Relaxed structures: BaSi6

In BaSi6, one Si atom in 36 (site 2 of 3) was replaced by Ga or In. All runs used one cell of 42 atoms, in which the atoms and the lattice relaxed.

BaSi6 (Cmcm), relaxed in r2SCAN:
{"group": "Cmcm", "cell": {"a": 4.482, "b": 10.396, "c": 12.048}, "sites": [["Ba", "4c", 0, 0.2245, 0.25], ["Si", "8f", 0, 0.0595, 0.6473], ["Si", "8f", 0, 0.2533, 0.5377], ["Si", "8f", 0, 0.4772, 0.5971]]}

BaSi6 (Cmcm), relaxed in PBEsol:
{"group": "Cmcm", "cell": {"a": 4.468, "b": 10.29, "c": 11.848}, "sites": [["Ba", "4c", 0, 0.2255, 0.25], ["Si", "8f", 0, 0.0587, 0.6466], ["Si", "8f", 0, 0.2537, 0.537], ["Si", "8f", 0, 0.4778, 0.5994]]}

BaSi6 (Cmcm), relaxed in r2SCAN+SOC:
{"group": "Cmcm", "cell": {"a": 4.482, "b": 10.398, "c": 12.046}, "sites": [["Ba", "4c", 0, 0.2245, 0.25], ["Si", "8f", 0, 0.0595, 0.6473], ["Si", "8f", 0, 0.2533, 0.5377], ["Si", "8f", 0, 0.4772, 0.5971]]}

BaSi6 (Cmcm), relaxed in HISS+SOC:
{"group": "Cmcm", "cell": {"a": 4.461, "b": 10.301, "c": 11.948}, "sites": [["Ba", "4c", 0, 0.2251, 0.25], ["Si", "8f", 0, 0.059, 0.6472], ["Si", "8f", 0, 0.2532, 0.5377], ["Si", "8f", 0, 0.4772, 0.5971]]}

BaSi6 (Cmcm), relaxed in HSE06:
{"group": "Cmcm", "cell": {"a": 4.485, "b": 10.323, "c": 11.959}, "sites": [["Ba", "4c", 0, 0.2255, 0.25], ["Si", "8f", 0, 0.0587, 0.6468], ["Si", "8f", 0, 0.2532, 0.5373], ["Si", "8f", 0, 0.4774, 0.5977]]}

Ga substituting for Si (site 2 of 3) in BaSi6 (Cmcm), 1 in 36, relaxed in r2SCAN:
42
Lattice="6.6839 5.2317 -0.0026 -6.6839 5.2317 -0.0026 0 -0.0059 12.1015" pbc="T T T"
Si -2.23 2.578 0.462
Si 2.228 2.578 0.458
Si 0.002 7.81 0.459
Si -4.456 5.47 1.155
Si -0.002 5.472 1.175
Si 4.458 5.472 1.175
Si -2.229 4.605 1.779
Si 2.228 4.601 1.789
Si 0.001 9.837 1.777
Ba 0.004 2.334 3.022
Ba -2.232 7.566 3.019
Ba 2.228 7.566 3.013
Si -2.229 4.597 4.245
Si 0.001 9.829 4.242
Si 2.228 4.596 4.265
Si -4.456 5.474 4.899
Si -0.003 5.464 4.871
Si 4.458 5.464 4.871
Si -2.231 2.571 5.54
Si 0.003 7.803 5.537
Si 2.228 2.58 5.596
Si -0.029 2.657 6.506
Si -2.199 7.888 6.503
Ga 2.228 7.893 6.559
Si 0.003 4.983 7.214
Si 4.452 4.983 7.214
Si -4.456 5.048 7.253
Si -0.009 0.65 7.838
Si -2.219 5.882 7.835
Si 2.228 5.819 7.89
Ba -2.243 2.893 9.063
Ba 2.228 2.874 9.071
Ba 0.015 8.125 9.06
Si -0.013 0.625 10.311
Si 2.228 5.831 10.334
Si -2.215 5.856 10.308
Si -4.456 4.985 10.922
Si 0.001 4.981 10.944
Si 4.455 4.981 10.944
Si -0.004 2.642 11.637
Si -2.224 7.874 11.635
Si 2.228 7.875 11.631

Ga substituting for Si (site 2 of 3) in BaSi6 (Cmcm), 1 in 36, relaxed in PBEsol:
42
Lattice="6.6749 5.1752 -0.0036 -6.6749 5.1752 -0.0036 0 -0.0083 11.8919" pbc="T T T"
Si -2.227 2.546 0.443
Si 2.225 2.549 0.439
Si 0.002 7.722 0.439
Si -4.45 5.406 1.156
Si -0.002 5.408 1.183
Si 4.451 5.408 1.183
Si -2.227 4.566 1.734
Si 2.225 4.562 1.747
Si 0.003 9.741 1.731
Ba 0.003 2.324 2.967
Ba -2.228 7.499 2.963
Ba 2.225 7.5 2.958
Si -2.229 4.557 4.178
Si 2.225 4.557 4.197
Si 0.004 9.732 4.174
Si -4.45 5.408 4.791
Si -0.004 5.4 4.755
Si 4.454 5.4 4.755
Si -2.226 2.539 5.454
Si 2.225 2.549 5.506
Si 0.001 7.715 5.45
Si -0.024 2.629 6.385
Si -2.201 7.804 6.382
Ga 2.225 7.807 6.438
Si 0.005 4.934 7.11
Si 4.445 4.934 7.11
Si -4.45 4.993 7.155
Si -0.01 0.629 7.694
Si 2.225 5.745 7.744
Si -2.214 5.804 7.69
Ba -2.236 2.843 8.908
Ba 2.225 2.827 8.917
Ba 0.011 8.018 8.904
Si -0.01 0.605 10.143
Si -2.215 5.78 10.139
Si 2.225 5.755 10.169
Si -4.45 4.933 10.701
Si -0.001 4.93 10.731
Si 4.451 4.93 10.731
Si -0.004 2.614 11.446
Si -2.221 7.789 11.443
Si 2.225 7.791 11.436

Ga substituting for Si (site 2 of 3) in BaSi6 (Cmcm), 1 in 36, relaxed in r2SCAN+SOC:
42
Lattice="6.6857 5.2312 -0.0025 -6.6857 5.2312 -0.0025 0 -0.0057 12.099" pbc="T T T"
Si -2.23 2.579 0.462
Si 2.229 2.579 0.459
Si 0.002 7.81 0.459
Si -4.457 5.471 1.154
Si -0.002 5.472 1.175
Si 4.459 5.472 1.175
Si -2.23 4.606 1.779
Si 2.229 4.602 1.789
Si 0.001 9.837 1.776
Ba 0.004 2.336 3.021
Ba -2.233 7.567 3.019
Ba 2.229 7.567 3.013
Si -2.229 4.598 4.245
Si 0.001 9.829 4.242
Si 2.229 4.596 4.264
Si -4.457 5.474 4.898
Si -0.002 5.464 4.87
Si 4.459 5.464 4.87
Si -2.231 2.571 5.539
Si 0.003 7.802 5.536
Si 2.229 2.58 5.595
Si -0.029 2.656 6.505
Si -2.2 7.887 6.502
Ga 2.229 7.892 6.558
Si 0.003 4.981 7.213
Si 4.454 4.981 7.213
Si -4.457 5.046 7.252
Si -0.009 0.649 7.836
Si -2.22 5.88 7.834
Si 2.229 5.817 7.888
Ba -2.244 2.891 9.061
Ba 2.229 2.872 9.069
Ba 0.015 8.123 9.058
Si -0.013 0.624 10.309
Si 2.229 5.829 10.333
Si -2.216 5.855 10.306
Si -4.457 4.984 10.919
Si 0.001 4.98 10.942
Si 4.456 4.98 10.942
Si -0.004 2.641 11.634
Si -2.225 7.872 11.632
Si 2.229 7.873 11.628

Ga substituting for Si (site 2 of 3) in BaSi6 (Cmcm), 1 in 36, relaxed in HISS+SOC:
42
Lattice="6.6587 5.1826 -0.002 -6.6587 5.1826 -0.002 0 -0.0045 11.9973" pbc="T T T"
Si -2.221 2.555 0.457
Si 2.22 2.557 0.454
Si 0.001 7.738 0.455
Si -4.439 5.421 1.141
Si -0.003 5.423 1.166
Si 4.442 5.423 1.166
Si -2.222 4.57 1.758
Si 2.22 4.566 1.77
Si 0.003 9.752 1.756
Ba 0.004 2.321 2.996
Ba -2.224 7.504 2.994
Ba 2.22 7.503 2.987
Si -2.222 4.562 4.21
Si 2.22 4.559 4.231
Si 0.002 9.744 4.208
Si -0.003 5.414 4.828
Si 4.442 5.414 4.828
Si -4.439 5.424 4.861
Si -2.222 2.55 5.491
Si 2.22 2.558 5.55
Si 0.003 7.732 5.489
Si -0.031 2.63 6.449
Si -2.189 7.813 6.447
Ga 2.22 7.816 6.504
Si 0.003 4.935 7.153
Si 4.437 4.935 7.153
Si -4.439 5.001 7.198
Si -0.01 0.64 7.769
Si -2.21 5.823 7.767
Si 2.22 5.756 7.823
Ba 2.22 2.84 8.994
Ba -2.237 2.859 8.985
Ba 0.017 8.042 8.983
Si -0.012 0.614 10.226
Si -2.207 5.796 10.224
Si 2.22 5.769 10.254
Si -4.439 4.935 10.823
Si 0.001 4.933 10.851
Si 4.438 4.933 10.851
Si -0.003 2.616 11.539
Si -2.216 7.799 11.537
Si 2.22 7.8 11.534

Ga substituting for Si (site 2 of 3) in BaSi6 (Cmcm), 1 in 36, relaxed in HSE06:
42
Lattice="6.6969 5.1933 -0.0022 -6.6969 5.1933 -0.0022 0 -0.0049 12.0032" pbc="T T T"
Si 2.232 2.562 0.448
Si 0.001 7.753 0.448
Si -2.234 2.56 0.451
Si -4.465 5.429 1.147
Si -0.002 5.431 1.173
Si 4.467 5.431 1.173
Si -2.235 4.582 1.754
Si 2.232 4.578 1.766
Si 0.003 9.775 1.752
Ba 0.005 2.33 2.996
Ba -2.237 7.524 2.994
Ba 2.232 7.523 2.986
Si -2.234 4.573 4.214
Si 2.232 4.571 4.236
Si 0.002 9.767 4.212
Si -0.003 5.422 4.823
Si 4.468 5.422 4.823
Si -4.465 5.43 4.859
Si -2.231 2.554 5.496
Si -0.001 7.747 5.494
Si 2.232 2.562 5.557
Si -0.029 2.637 6.448
Si -2.203 7.83 6.446
Ga 2.232 7.832 6.5
Si 0.003 4.948 7.163
Si 4.462 4.948 7.163
Si -4.465 5.015 7.211
Si -0.01 0.639 7.77
Si -2.223 5.832 7.768
Si 2.232 5.764 7.826
Ba 2.232 2.841 9.001
Ba -2.248 2.861 8.99
Ba 0.016 8.054 8.988
Si -0.012 0.612 10.236
Si -2.22 5.805 10.234
Si 2.232 5.777 10.264
Si -4.465 4.948 10.821
Si 0 4.945 10.85
Si 4.464 4.945 10.85
Si -2.229 7.815 11.549
Si 2.232 7.817 11.545
Si -0.004 2.622 11.551

In substituting for Si (site 2 of 3) in BaSi6 (Cmcm), 1 in 36, relaxed in r2SCAN:
42
Lattice="6.7182 5.249 -0.007 -6.7182 5.249 -0.007 0 -0.0159 12.1475" pbc="T T T"
Si 2.239 2.587 0.45
Si -2.24 2.585 0.457
Si 0.001 7.834 0.45
Si -4.479 5.487 1.15
Si -0.002 5.489 1.173
Si 4.481 5.489 1.173
Si -2.232 4.621 1.769
Si 2.239 4.623 1.789
Si -0.007 9.87 1.762
Ba 0.034 2.338 3.004
Ba -2.274 7.587 2.997
Ba 2.239 7.601 2.982
Si -2.227 4.607 4.233
Si -0.012 9.856 4.226
Si 2.239 4.624 4.273
Si -4.479 5.485 4.916
Si -0.012 5.466 4.879
Si 4.491 5.466 4.879
Si -2.133 2.565 5.483
Si -0.107 7.814 5.476
Si 2.239 2.586 5.607
Si -2.233 7.914 6.545
Si -0.006 2.665 6.552
In 2.239 7.924 6.555
Si 0.007 4.993 7.237
Si 4.472 4.993 7.237
Si -4.479 5.185 7.309
Si -0.029 0.657 7.884
Si -2.211 5.906 7.876
Si 2.239 5.753 7.983
Ba 2.239 2.849 9.143
Ba -2.24 2.896 9.121
Ba 0.001 8.145 9.114
Si -0.019 0.615 10.361
Si 2.239 5.821 10.404
Si -2.221 5.864 10.354
Si -4.479 4.99 10.962
Si 0.001 4.982 10.992
Si 4.478 4.982 10.992
Si -0.006 2.637 11.691
Si -2.233 7.886 11.684
Si 2.239 7.89 11.675

In substituting for Si (site 2 of 3) in BaSi6 (Cmcm), 1 in 36, relaxed in PBEsol:
42
Lattice="6.7106 5.1908 -0.0075 -6.7106 5.1908 -0.0075 0 -0.0173 11.9296" pbc="T T T"
Si -2.239 2.551 0.438
Si 2.237 2.556 0.432
Si 0.002 7.742 0.43
Si -4.474 5.421 1.148
Si -0.002 5.423 1.18
Si 4.476 5.423 1.18
Si -2.234 4.581 1.72
Si 2.237 4.581 1.743
Si -0.003 9.772 1.712
Ba -2.268 7.52 2.944
Ba 2.237 7.53 2.924
Ba 0.031 2.329 2.951
Si -2.235 4.566 4.162
Si 2.237 4.584 4.202
Si -0.002 9.757 4.155
Si -4.474 5.418 4.806
Si -0.013 5.396 4.76
Si 4.487 5.396 4.76
Si -2.129 2.532 5.395
Si -0.108 7.723 5.387
Si 2.237 2.557 5.51
Si 0.002 2.637 6.43
Si -2.239 7.828 6.423
In 2.237 7.834 6.43
Si 0.008 4.947 7.13
Si 4.466 4.947 7.13
Si -4.474 5.128 7.206
Si -0.029 0.635 7.737
Si -2.207 5.825 7.729
Si 2.237 5.679 7.835
Ba -0.007 8.036 8.95
Ba -2.23 2.845 8.957
Ba 2.237 2.806 8.983
Si -0.013 0.596 10.188
Si 2.237 5.745 10.239
Si -2.224 5.787 10.18
Si -4.474 4.938 10.73
Si -0.004 4.932 10.769
Si 4.477 4.932 10.769
Si -0.006 2.61 11.494
Si -2.231 7.801 11.486
Si 2.237 7.807 11.47

In substituting for Si (site 2 of 3) in BaSi6 (Cmcm), 1 in 36, relaxed in r2SCAN+SOC:
42
Lattice="6.7185 5.2496 -0.0071 -6.7185 5.2496 -0.0071 0 -0.0162 12.1449" pbc="T T T"
Si 2.24 2.587 0.45
Si -2.24 2.586 0.457
Si 0.001 7.835 0.45
Si -4.479 5.489 1.15
Si -0.003 5.49 1.174
Si 4.482 5.49 1.174
Si -2.232 4.622 1.768
Si 2.24 4.624 1.789
Si -0.007 9.872 1.761
Ba 0.034 2.339 3.003
Ba -2.274 7.588 2.996
Ba 2.24 7.603 2.982
Si -2.227 4.608 4.233
Si -0.012 9.857 4.226
Si 2.24 4.625 4.272
Si -4.479 5.486 4.914
Si -0.012 5.467 4.877
Si 4.491 5.467 4.877
Si -2.134 2.565 5.482
Si -0.106 7.815 5.475
Si 2.24 2.587 5.605
Si -2.233 7.914 6.544
Si -0.007 2.665 6.551
In 2.24 7.925 6.554
Si 0.007 4.993 7.235
Si 4.472 4.993 7.235
Si -4.479 5.184 7.308
Si -0.029 0.656 7.882
Si -2.21 5.905 7.875
Si 2.24 5.753 7.98
Ba 2.24 2.849 9.14
Ba -2.24 2.895 9.119
Ba 0.001 8.145 9.112
Si -0.019 0.614 10.359
Si 2.24 5.821 10.402
Si -2.221 5.863 10.352
Si -4.479 4.99 10.959
Si 0.001 4.982 10.99
Si 4.478 4.982 10.99
Si -0.006 2.637 11.688
Si -2.233 7.886 11.681
Si 2.24 7.89 11.671

In substituting for Si (site 2 of 3) in BaSi6 (Cmcm), 1 in 36, relaxed in HISS+SOC:
42
Lattice="6.6888 5.2011 -0.0066 -6.6888 5.2011 -0.0066 0 -0.015 12.0351" pbc="T T T"
Si 2.23 2.566 0.445
Si 0.001 7.763 0.445
Si -2.23 2.562 0.452
Si -4.459 5.44 1.135
Si -0.003 5.441 1.168
Si 4.462 5.441 1.168
Si -2.226 4.586 1.745
Si -0.003 9.787 1.739
Si 2.23 4.586 1.767
Ba 0.03 2.324 2.974
Ba -2.26 7.525 2.968
Ba 2.23 7.538 2.953
Si -2.221 4.572 4.195
Si 2.23 4.585 4.232
Si -0.008 9.773 4.188
Si -0.012 5.416 4.827
Si 4.471 5.416 4.827
Si -4.459 5.438 4.876
Si -2.13 2.542 5.433
Si -0.1 7.743 5.426
Si 2.23 2.567 5.553
Si -0.01 2.639 6.491
Si -2.22 7.84 6.485
In 2.23 7.848 6.501
Si 0.007 4.947 7.168
Si 4.453 4.947 7.168
Si -4.459 5.13 7.249
Si -0.03 0.647 7.81
Si -2.2 5.848 7.803
Si 2.23 5.696 7.909
Ba -2.232 2.863 9.039
Ba 0.002 8.064 9.033
Ba 2.23 2.818 9.061
Si -0.018 0.605 10.27
Si -2.212 5.806 10.263
Si 2.23 5.76 10.317
Si -4.459 4.942 10.854
Si 0 4.936 10.895
Si 4.459 4.936 10.895
Si -0.006 2.613 11.584
Si -2.224 7.814 11.578
Si 2.23 7.817 11.568

In substituting for Si (site 2 of 3) in BaSi6 (Cmcm), 1 in 36, relaxed in HSE06:
42
Lattice="6.7235 5.2119 -0.007 -6.7235 5.2119 -0.007 0 -0.0158 12.0467" pbc="T T T"
Si -2.242 2.566 0.446
Si 2.241 2.571 0.44
Si 0.001 7.778 0.439
Si -4.482 5.447 1.141
Si -0.003 5.448 1.172
Si 4.486 5.448 1.172
Si -2.238 4.598 1.742
Si -0.003 9.81 1.735
Si 2.241 4.597 1.764
Ba 0.031 2.332 2.978
Ba -2.272 7.544 2.971
Ba 2.241 7.555 2.953
Si -2.235 4.583 4.201
Si 2.241 4.597 4.24
Si -0.006 9.795 4.194
Si -0.012 5.423 4.827
Si 4.495 5.423 4.827
Si -4.482 5.444 4.877
Si -2.136 2.547 5.441
Si -0.105 7.759 5.434
Si 2.241 2.572 5.563
Si -0.006 2.646 6.494
Si -2.235 7.858 6.487
In 2.241 7.862 6.499
Si 0.007 4.962 7.182
Si 4.475 4.962 7.182
Si -4.482 5.145 7.264
Si -0.03 0.646 7.814
Si -2.212 5.858 7.807
Si 2.241 5.704 7.917
Ba -2.241 2.866 9.047
Ba 0 8.078 9.04
Ba 2.241 2.822 9.072
Si -0.016 0.604 10.284
Si -2.225 5.816 10.277
Si 2.241 5.77 10.334
Si -0.001 4.949 10.896
Si 4.483 4.949 10.896
Si -4.482 4.955 10.857
Si -0.006 2.618 11.603
Si -2.235 7.83 11.596
Si 2.241 7.835 11.584
